Magnetic moments of Li2MnSnO4 (Imma)

The starting structure is Materials Project mp-773184.

VASP relaxed the atoms and the lattice in PBE+U, with PBE PAW potentials (Li_sv, O, Mn_pv, Sn_d), a 520 eV cutoff, Gaussian smearing of 0.05 eV, U = 3.9 eV on Mn d and 5×5×5 k-points along the computed cell's own vectors. r2SCAN was run once at that geometry, with no U, from the same starting spins. The spins are collinear and spin–orbit coupling is left out, so no moment has an orbital part. An atom's moment is the part within a sphere round it, so the atoms' moments needn't add up to the cell's. In a test, such moments on V to Ni lay typically 0.2 to 0.4 μB from measured ordered moments. In a test, a search of spin orders like the one below ended with antiparallel spins for three in four known antiferromagnets, and with parallel ones for seven in eight ferromagnets.

Computing times, on virtual CPUs of a shared server
Method | k-points | Work | Runs | Total CPU time
PBE+U (VASP) | 5×5×5 | 1 cell of 16 atoms, relaxed | 7 | 1.7 h
r2SCAN (VASP) | 5×5×5 | 1 cell of 16 atoms, fixed geometry | 1 | 30 min
A total includes any relaxation, mostly from another method's geometry, and further runs for band edges, spin states, other properties or references, whose cells and meshes can differ.

A machine-learned potential finds that the relaxed structure, once disturbed, distorts and gains about 6 meV per atom or more. The PBE+U formation energy is against the pure elements, each relaxed by the same method but with no U on Mn. It includes the fitted corrections of Wang et al. (2021) that the Materials Project uses: −0.687 eV for each O and −1.668 eV for each Mn. In a test on known compounds, such values lay typically 0.05 eV per atom from measured enthalpies, and over 0.18 in one case of ten. It doesn't show whether the crystal is stable against other compounds.

Property | Method and value
Net spin moment of the 16-atom cell | PBE+U gives 0.00 μB, r2SCAN gives 0.00 μB
Formation energy | PBE+U gives −2.126 eV/atom
Volume | PBE+U gives 10.81 Å³ per atom

In PBE+U the state given has antiparallel spins that cancel, and a gap at the computed k-points. Its spins started with sizes of 5 μB on Mn. The crystal was first relaxed from a start with parallel spins, and one other pattern of signs was then tried at that geometry. That lay 15 meV per atom of Mn below the first state, so it was relaxed in its turn and is the one given. The first had parallel spins, with a net moment of 10.00 μB for this cell. An order that wasn't tried may lie lower. The relaxation kept the symmetry of the atoms and their starting spins. Any distortions of under 0.02 Å were then averaged out. The crystal started in the space group C2/c and ended in Imma. That change may belong to this one state at 0 K, and need not be seen in a sample.

The crystal is orthorhombic (Imma). Its 16-atom cell in POSCAR format:
Li2MnSnO4
1.0
4.3923 -4.484 0.0171
4.3923 4.484 0.0171
-4.3627 0 4.3751
Li O Mn Sn
4 8 2 2
Direct
0 0 0
0 0 0.5
0.5 0 0.5
0 0.5 0
0.7293 0.769 0.9992
0.231 0.2707 0.5008
0.769 0.7293 0.4992
0.2707 0.231 0.0008
0.2496 0.7504 0.9897
0.2496 0.7504 0.5103
0.7504 0.2496 0.4897
0.7504 0.2496 0.0103
0.5 0.5 0
0.5 0.5 0.5
0 0.5 0.5
0.5 0 0

Spin moments in μB, in the same order of atoms:
PBE+U: 0.00 0.00 0.00 0.00 0.00 0.00 0.00 0.00 0.02 −0.02 −0.02 0.02 4.59 −4.59 0.00 0.00
r2SCAN: 0.00 0.00 0.00 0.00 0.00 0.00 0.00 0.00 0.03 −0.03 −0.03 0.03 4.51 −4.51 0.00 0.00